Tetragonal CoSi2B2 from first principles

CoSi2B2 was derived from CoAl2B2 (P4/mbm) by replacing Al by Si.

Method
r2SCAN: meta-GGA DFT (our DFT code), gave the structure
HSE06: hybrid DFT (our DFT code), relaxed for itself
PBEsol: plane-wave DFT (our DFT code), relaxed for itself
MACE-MPA-0: machine-learned potential, relaxed for itself

Computing times, on virtual CPUs of a shared AMD EPYC server
Method | k-points | One run
r2SCAN (our DFT code) | 6×6×10 | 25 s on 1 CPU
r2SCAN (VASP) | 6×6×10 | not given
PBEsol (our DFT code) | 6×6×10 | 24 s on 1 CPU
r2SCAN+rVV10 (our DFT code) | 6×6×10 | 20 s on 1 CPU
OFR2 (VASP) | 6×6×10 | not given
HSE06 (our DFT code) | 6×6×10 | 38 s on 4 CPUs
HSEsol+SOC (our DFT code) | 6×6×10 | 2.1 min on 12 CPUs
MACE-MPA-0 | n/a | under 1 s on 1 CPU
PBEsol+DMFT (w2dynamics) | 14×8×8 | not given
One run is the wall time to compute the 10-atom cell from scratch, at fixed geometry with those k-points, plus any analysis of its bands, orbitals and charges, which differs between methods. DMFT's k-points and times are for primitive cells, which can have fewer atoms, and one run covers its bands and all the iterations of its loop.

A machine-learned potential finds that this structure, once disturbed, distorts and gains at least 108 meV per atom. The properties listed below are for a state with no moment on Co. HSE06 tends to make a metal's bands too wide and its moments too large, so a GGA is often nearer to measurement. The density of states is a broadened average over interpolated bands, and can be 20% or more from the value at the Fermi level itself.

Structure
The crystal is tetragonal, P4/mbm (No. 127), with a = 5.347 Å, c = 3.147 Å. Its sites are B 4g (0.116, 0.384, 0); Si 4h (0.309, 0.191, 1/2); Co 2a (0, 0, 0).

Properties
Property | r2SCAN | HSE06 | PBEsol | MACE-MPA-0
Formation energy (eV/atom) | 0.306 | 0.356 | 0.095 | 0.180
Volume per atom (Å³) | 9.00 | 8.98 | 9.04 | 9.29
Bulk modulus (GPa) | n/a | n/a | 209 | n/a
Density of states at E_F (states/eV per atom) | 0.29 | 0.24 | 0.30 | n/a
Highest phonon at Γ (cm⁻¹) | n/a | 822 | 797 | 654

It has no band gap in r2SCAN. It has none in HSE06 or HSEsol+SOC either. Dynamical mean-field theory (PBEsol+DMFT in w2dynamics; U = 7.3 eV and J = 0.88 eV on Co d) describes the paramagnet at 600 K. Such results depend on U and J. The paramagnet is a Fermi liquid. It has a mass enhancement of 1.1 and no large unscreened d moment.

Stability
At 0 K, PBEsol finds no imaginary vibration at the zone centre, though HSE06 finds it unstable, with imaginary vibration at the zone centre (down to 114i cm⁻¹). In r2SCAN it is unstable against its elements.